Relaxed structures: Ti2Ge

In Ti2Ge, every Ge atom was replaced by Si, Co or Ni. Each began in the structure of Ti2Ge, and the atoms and the lattice relaxed within its symmetry.

Ti2Ge (I4/mcm), relaxed in MS-B86bl (VASP):
{"group": "I4/mcm", "cell": {"a": 6.198, "c": 5.079}, "sites": [["Ge", "4a", 0, 0, 0.25], ["Ti", "8h", 0.1526, 0.3474, 0.5]]}

Ti2Ge (I4/mcm), relaxed in HSE12 (our DFT code):
{"group": "I4/mcm", "cell": {"a": 6.165, "c": 5.009}, "sites": [["Ge", "4a", 0, 0, 0.25], ["Ti", "8h", 0.1514, 0.3487, 0]]}

Ti2Ge (I4/mcm), relaxed in HSE06 (our DFT code):
{"group": "I4/mcm", "cell": {"a": 6.174, "c": 5.027}, "sites": [["Ge", "4a", 0, 0, 0.25], ["Ti", "8h", 0.1514, 0.3486, 0]]}

Ti2Ge (I4/mcm), relaxed in LDA (CP2K):
{"group": "I4/mcm", "cell": {"a": 6.051, "c": 5.007}, "sites": [["Ge", "4a", 0, 0, 0.25], ["Ti", "8h", 0.1504, 0.3496, 0.5]]}

Ti2Si (I4/mcm), relaxed in MS-B86bl (VASP):
{"group": "I4/mcm", "cell": {"a": 6.161, "c": 4.938}, "sites": [["Si", "4a", 0, 0, 0.25], ["Ti", "8h", 0.154, 0.346, 0]]}

Ti2Si (I4/mcm), relaxed in HSE06 (our DFT code):
{"group": "I4/mcm", "cell": {"a": 6.12, "c": 4.888}, "sites": [["Si", "4a", 0, 0, 0.25], ["Ti", "8h", 0.1534, 0.3466, 0]]}

Ti2Co (I4/mcm), relaxed in r2SCAN (our DFT code):
{"group": "I4/mcm", "cell": {"a": 5.841, "c": 5.178}, "sites": [["Co", "4a", 0, 0, 0.25], ["Ti", "8h", 0.1748, 0.3252, 0.5]]}

Ti2Co (I4/mcm), relaxed in PBEsol (our DFT code):
{"group": "I4/mcm", "cell": {"a": 5.807, "c": 5.105}, "sites": [["Co", "4a", 0, 0, 0.25], ["Ti", "8h", 0.1725, 0.3275, 0.5]]}

Ti2Co (I4/mcm), relaxed in MS-B86bl (VASP):
{"group": "I4/mcm", "cell": {"a": 5.855, "c": 5.191}, "sites": [["Co", "4a", 0, 0, 0.25], ["Ti", "8h", 0.1746, 0.3254, 0.5]]}

Ti2Co (I4/mcm), relaxed in HSE06 (our DFT code):
{"group": "I4/mcm", "cell": {"a": 5.795, "c": 5.225}, "sites": [["Co", "4a", 0, 0, 0.25], ["Ti", "8h", 0.1778, 0.3222, 0.5]]}

Ti2Ni (I4/mcm), relaxed in r2SCAN (our DFT code):
{"group": "I4/mcm", "cell": {"a": 5.998, "c": 4.902}, "sites": [["Ni", "4a", 0, 0, 0.25], ["Ti", "8h", 0.1607, 0.3393, 0.5]]}

Ti2Ni (I4/mcm), relaxed in PBEsol (our DFT code):
{"group": "I4/mcm", "cell": {"a": 5.965, "c": 4.842}, "sites": [["Ni", "4a", 0, 0, 0.25], ["Ti", "8h", 0.1598, 0.3402, 0]]}

Ti2Ni (I4/mcm), relaxed in MS-B86bl (VASP):
{"group": "I4/mcm", "cell": {"a": 6.016, "c": 4.913}, "sites": [["Ni", "4a", 0, 0, 0.25], ["Ti", "8h", 0.1612, 0.3388, 0.5]]}

Ti2Ni (I4/mcm), relaxed in HSE12 (our DFT code):
{"group": "I4/mcm", "cell": {"a": 5.923, "c": 4.987}, "sites": [["Ni", "4a", 0, 0, 0.25], ["Ti", "8h", 0.1645, 0.3355, 0.5]]}

Ti2Ni (I4/mcm), relaxed in HSE06 (our DFT code):
{"group": "I4/mcm", "cell": {"a": 5.952, "c": 4.951}, "sites": [["Ni", "4a", 0, 0, 0.25], ["Ti", "8h", 0.1622, 0.3378, 0.5]]}

Ti2Si (I4/mcm), held on the lattice of Ti2Ge, relaxed in r2SCAN (our DFT code):
{"group": "I4/mcm", "cell": {"a": 6.179, "c": 5.076}, "sites": [["Si", "4a", 0, 0, 0.25], ["Ti", "8h", 0.1546, 0.3454, 0.5]]}

Ti2Si (I4/mcm), held on the lattice of Ti2Ge, relaxed in PBEsol (our DFT code):
{"group": "I4/mcm", "cell": {"a": 6.122, "c": 5.055}, "sites": [["Si", "4a", 0, 0, 0.25], ["Ti", "8h", 0.1541, 0.3459, 0.5]]}

Ti2Si (I4/mcm), held on the lattice of Ti2Ge, relaxed in MS-B86bl (VASP):
{"group": "I4/mcm", "cell": {"a": 6.198, "c": 5.079}, "sites": [["Si", "4a", 0, 0, 0.25], ["Ti", "8h", 0.1548, 0.3452, 0.5]]}

Ti2Si (I4/mcm), held on the lattice of Ti2Ge, relaxed in HSE06 (our DFT code):
{"group": "I4/mcm", "cell": {"a": 6.174, "c": 5.027}, "sites": [["Si", "4a", 0, 0, 0.25], ["Ti", "8h", 0.1541, 0.3459, 0]]}

Ti2Si (I4/mcm), held on the lattice of Ti2Ge, relaxed in LDA (CP2K):
{"group": "I4/mcm", "cell": {"a": 6.051, "c": 5.007}, "sites": [["Si", "4a", 0, 0, 0.25], ["Ti", "8h", 0.1527, 0.3473, 0.5]]}
